Relaxed structures: PdNiGe

In PdNiGe, every Pd atom was replaced by Co or Pt. Each began in the structure of PdNiGe, and the atoms and the lattice relaxed within its symmetry.

PdNiGe (P3m1), relaxed in PBE (VASP):
{"group": "P3m1", "cell": {"a": 4.083, "c": 5.901}, "sites": [["Ge", "1a", 0, 0, 0.6699], ["Ge", "1c", "2/3", "1/3", 0.2287], ["Ni", "1a", 0, 0, 0.2763], ["Ni", "1b", "1/3", "2/3", 0.5101], ["Pd", "1b", "1/3", "2/3", 0.0375], ["Pd", "1c", "2/3", "1/3", 0.7775]]}

CoNiGe (P3m1), spin-polarized, unstable to distortion according to a learned potential, relaxed in PBE (VASP):
{"group": "P3m1", "cell": {"a": 4.012, "c": 5.06}, "sites": [["Co", "1b", "1/3", "2/3", 0.9988], ["Co", "1c", "2/3", "1/3", 0.7351], ["Ge", "1a", 0, 0, 0.7668], ["Ge", "1c", "2/3", "1/3", 0.232], ["Ni", "1a", 0, 0, 0.2669], ["Ni", "1b", "1/3", "2/3", 0.5004]]}

CoNiGe (P3m1), held on the lattice of PdNiGe, spin-polarized, relaxed in PBE (VASP):
{"group": "P3m1", "cell": {"a": 4.083, "c": 5.901}, "sites": [["Co", "1b", "1/3", "2/3", 0.0021], ["Co", "1c", "2/3", "1/3", 0.7806], ["Ge", "1a", 0, 0, 0.7063], ["Ge", "1c", "2/3", "1/3", 0.1898], ["Ni", "1a", 0, 0, 0.2869], ["Ni", "1b", "1/3", "2/3", 0.5342]]}
